Relaxed structures: CdSe

In CdSe, every Cd atom was replaced by Mg, Zn, Hg or Pb. Each began in the structure of CdSe, and the atoms and the lattice relaxed within its symmetry.

PbSe (P63/mmc), relaxed in PBEsol (VASP):
{"group": "P6_3/mmc", "cell": {"a": 5.121, "c": 6.147}, "sites": [["Pb", "2d", "1/3", "2/3", 0.75], ["Se", "2c", "1/3", "2/3", 0.25]]}

HgSe (P63mc), held on the lattice of CdSe, relaxed in PBEsol (VASP):
{"group": "P6_3mc", "cell": {"a": 4.308, "c": 7.031}, "sites": [["Hg", "2b", "1/3", "2/3", 0.9999], ["Se", "2b", "1/3", "2/3", 0.376]]}
